Crystal record: Ta2Nb2WC5 (Cm)

This crystal was built from Ta2Nb2WN5 (Cm; itself made from TaN by substitution) by replacing N by C.

Method
We optimised the atoms and lattice with plane-wave PBE, keeping the symmetry. For comparison we relaxed it with the machine-learned potential MACE-MPA-0 and r2SCAN.

Computing times, on virtual CPUs of a shared Intel Xeon (Granite Rapids) server
Method | k-points | One run
PBE | 11×6×11 | 3.5 min on 2 CPUs
r2SCAN | 11×6×11 | 3.1 min on 2 CPUs
MACE-MPA-0 | n/a | under 1 s on 1 CPU
One run is the wall time to compute the 10-atom cell from scratch, at fixed geometry with those k-points, plus any analysis of its bands, orbitals and charges, which differs between methods.

The density of states is a broadened average over interpolated bands, and can be 20% or more from the value at the Fermi level itself. The formation energy's elemental references include diamond-cubic C.

Properties
Property | Method and value
Formation energy (eV/atom) | PBE gives −0.211, MACE-MPA-0 gives −0.211, r2SCAN gives −0.258
Volume per atom (Å³) | PBE gives 11.38, MACE-MPA-0 gives 11.38, r2SCAN gives 11.31
Bulk modulus (GPa) | MACE-MPA-0 gives 328
Density of states at E_F (states/eV per atom) | PBE gives 0.71, r2SCAN gives 0.65

It has no band gap in PBE, and the states at the Fermi level are mainly Nb d and Ta d.

Stability
At 0 K, MACE-MPA-0 finds no imaginary vibration in a supercell of 20 atoms.

Structure
The crystal is monoclinic (Cm). Its primitive cell in fractional coordinates:
a, b, c = 3.023, 5.975, 6.498 Å; α, β, γ = 94.06°, 103.45°, 90°
C 0.4713 0.8706 0.9425
C 0.8672 0.4657 0.7344
C 0.2649 0.0621 0.5299
C 0.6643 0.6736 0.3286
C 0.0657 0.2617 0.1314
Nb 0.2991 0.699 0.5982
Nb 0.6989 0.2948 0.3978
Ta 0.9002 0.0987 0.8004
Ta 0.5012 0.5054 0.0023
W 0.1006 0.9018 0.2012